Relaxed structures: ZnScInSSe3

In ZnScInSSe3, every In atom was replaced by Al, Y or Tl. Each began in the structure of ZnScInSSe3, and the atoms and the lattice relaxed within its symmetry.

ZnScInSSe3 (P1), relaxed in r2SCAN (our DFT code):
7
Lattice="5.7163 -0.031 0.005 0.0432 5.7933 0.0225 2.8404 2.8422 5.7212" pbc="T T T"
Zn 5.762 5.763 0.037
Se 1.522 1.268 1.482
Se 4.286 4.43 1.509
In 5.775 2.836 2.906
Se 4.203 7.13 4.308
S 7.247 4.211 4.375
Sc 5.794 5.662 5.716

ZnScInSSe3 (P1), relaxed in WC (GPAW):
7
Lattice="5.5941 -0.0465 0.0114 0.0262 5.7128 0.0269 2.7783 2.7994 5.6595" pbc="T T T"
Zn 5.621 5.667 0.053
Se 1.537 1.205 1.498
Se 4.128 4.404 1.543
In 5.647 2.783 2.872
Se 4.045 6.981 4.243
S 7.137 4.169 4.303
Sc 5.67 5.576 5.647

ZnScInSSe3 (P1), relaxed in LDA (CP2K):
7
Lattice="5.5337 -0.0471 0.0148 0.0247 5.6441 0.0286 2.7512 2.7671 5.6225" pbc="T T T"
Zn 5.554 5.6 0.057
Se 1.531 1.175 1.494
Se 4.068 4.361 1.542
In 5.589 2.752 2.86
Se 3.991 6.883 4.215
S 7.081 4.137 4.268
Sc 5.612 5.508 5.614

ZnScAlSSe3 (P1), relaxed in PBEsol (our DFT code):
7
Lattice="5.6945 -0.0326 0.0012 0.0413 5.7826 0.0272 2.8248 2.8422 5.2806" pbc="T T T"
Zn 5.733 5.747 0.043
Se 1.435 1.348 1.458
Se 4.336 4.346 1.488
Al 5.754 2.839 2.693
S 7.146 4.12 3.938
Se 4.26 7.206 3.897
Sc 5.77 5.646 5.259

ZnScAlSSe3 (P1), relaxed in LDA (CP2K):
7
Lattice="5.5853 -0.0378 0.0044 0.0347 5.6846 0.029 2.7708 2.7929 5.287" pbc="T T T"
Zn 5.611 5.646 0.049
Se 1.427 1.308 1.473
Se 4.225 4.282 1.509
Al 5.644 2.788 2.697
S 7.029 4.062 3.928
Se 4.157 7.064 3.898
Sc 5.66 5.546 5.265

ZnScTlSSe3 (P1), relaxed in PBEsol (our DFT code):
7
Lattice="5.5749 -0.0494 0.013 0.023 5.7066 0.0229 2.7691 2.7906 5.7677" pbc="T T T"
Zn 5.599 5.661 0.05
Se 1.579 1.154 1.498
Se 4.072 4.449 1.549
Tl 5.618 2.766 2.909
S 7.151 4.191 4.419
Se 3.984 6.929 4.353
Sc 5.656 5.568 5.755

ZnScTlSSe3 (P1), relaxed in WC (GPAW):
7
Lattice="5.5618 -0.0519 0.0135 0.0203 5.6973 0.0244 2.7619 2.7863 5.7584" pbc="T T T"
Zn 5.583 5.649 0.053
Se 1.58 1.147 1.502
Se 4.053 4.445 1.555
Tl 5.604 2.761 2.905
Se 3.966 6.911 4.343
S 7.14 4.187 4.405
Sc 5.641 5.558 5.746

ZnScTlSSe3 (P1), relaxed in LDA (CP2K):
7
Lattice="5.5016 -0.0542 0.0187 0.0172 5.6304 0.0279 2.736 2.7558 5.718" pbc="T T T"
Zn 5.515 5.581 0.06
Se 1.576 1.115 1.496
Se 3.989 4.403 1.556
Tl 5.549 2.73 2.893
Se 3.908 6.813 4.315
S 7.089 4.16 4.37
Sc 5.583 5.492 5.71

ZnYScSSe3 (P1), held on the lattice of ZnScInSSe3, relaxed in r2SCAN (our DFT code):
7
Lattice="5.7164 -0.031 0.0048 0.0432 5.7925 0.0222 2.8402 2.8415 5.7202" pbc="T T T"
Zn 5.759 5.754 0.03
Se 1.581 1.195 1.436
Se 4.213 4.473 1.46
Y 5.802 2.852 2.928
Se 4.135 7.05 4.325
S 7.324 4.309 4.425
Sc 5.775 5.661 5.723

ZnYScSSe3 (P1), held on the lattice of ZnScInSSe3, relaxed in PBEsol (our DFT code):
7
Lattice="5.611 -0.0435 0.0104 0.0293 5.7235 0.0256 2.7871 2.8049 5.6659" pbc="T T T"
Zn 5.636 5.671 0.042
Se 1.584 1.146 1.451
Se 4.085 4.437 1.486
Y 5.698 2.812 2.899
Se 4.014 6.936 4.264
S 7.221 4.27 4.368
Sc 5.663 5.585 5.663

ZnYScSSe3 (P1), held on the lattice of ZnScInSSe3, relaxed in LDA (CP2K):
7
Lattice="5.5329 -0.0474 0.0147 0.0245 5.6454 0.0287 2.7506 2.7677 5.6224" pbc="T T T"
Zn 5.545 5.588 0.049
Se 1.571 1.113 1.456
Se 4.004 4.379 1.496
Y 5.626 2.777 2.878
Se 3.95 6.833 4.222
S 7.141 4.227 4.324
Sc 5.582 5.504 5.622
